DyFeAl (Amm2)

The starting structure is Materials Project mp-1225347.

VASP relaxed the atoms and the lattice in PBE, with PBE PAW potentials (Al, Fe_pv, Dy_3), a 520 eV cutoff, Gaussian smearing of 0.1 eV and 3×6×6 k-points along the computed cell's own vectors. The spins are collinear and spin–orbit coupling is left out, so no moment has an orbital part. An atom's moment is the part within a sphere round it, so the atoms' moments needn't add up to the cell's. In a test, such moments on V to Ni lay typically 0.2 to 0.4 μB from measured ordered moments. In a test, a search of spin orders like the one below ended with antiparallel spins for three in four known antiferromagnets, and with parallel ones for seven in eight ferromagnets.

Computing times, on virtual CPUs of a shared Intel Xeon server
Method | k-points | Work | Runs | Total CPU time
PBE (VASP) | 3×6×6 | 1 cell of 12 atoms, relaxed | 6 | 7.2 h
A total includes any relaxation, mostly from another method's geometry, and further runs for band edges, spin states, other properties or references, whose cells and meshes can differ.

The 4f electrons of Dy are frozen in the core, as in Dy³⁺, so no computed moment includes theirs. By Hund's rules the free ion has 10 μB, from spin and orbit together, and a crystal's field can lower that. The PBE formation energy is against the pure elements, each relaxed by the same method, and has no fitted corrections. In a test on known compounds, such values lay typically 0.05 eV per atom from measured enthalpies, and over 0.18 in one case of ten. It doesn't show whether the crystal is stable against other compounds.

Property | Method and value
Net spin moment of the 12-atom cell, without the 4f electrons of Dy | PBE gives 6.41 μB
Formation energy | PBE gives −0.296 eV/atom
Volume | PBE gives 18.01 Å³ per atom

In PBE the state given has parallel spins, and no gap or one of under 0.1 eV. Its spins started with sizes of 3 μB on Fe. The crystal was first relaxed from a start with parallel spins, and two other patterns of signs were then tried at that geometry. The first state is the one given. The nearest other had antiparallel spins that cancel, and lay 8 meV per atom of Fe above it. So small a difference leaves the true order open. The relaxation kept the symmetry of the atoms and their starting spins. Any distortions of under 0.02 Å were then averaged out.

The crystal is orthorhombic, Amm2 (No. 38), with a = 8.701 Å, b = 5.394 Å, c = 9.208 Å. These and the sites are of the conventional cell, and the computed one has 12 atoms.

Element | Site | Position | Spin moment in PBE, without the 4f electrons of Dy (μB)
Al | 4c | 0.2666, 0, 0.0046 | −0.02
Al | 4d | 0, 0.2474, 0.4127 | −0.01
Fe | 2a | 0, 0, 0.1656 | 2.09
Fe | 4e | 1/2, 0.2695, 0.0893 | 1.87
Fe | 2b | 1/2, 0, 0.8264 | 1.99
Dy | 4c | 0.1955, 0, 0.6662 | −0.19
Dy | 4c | 0.3241, 0, 0.3312 | −0.34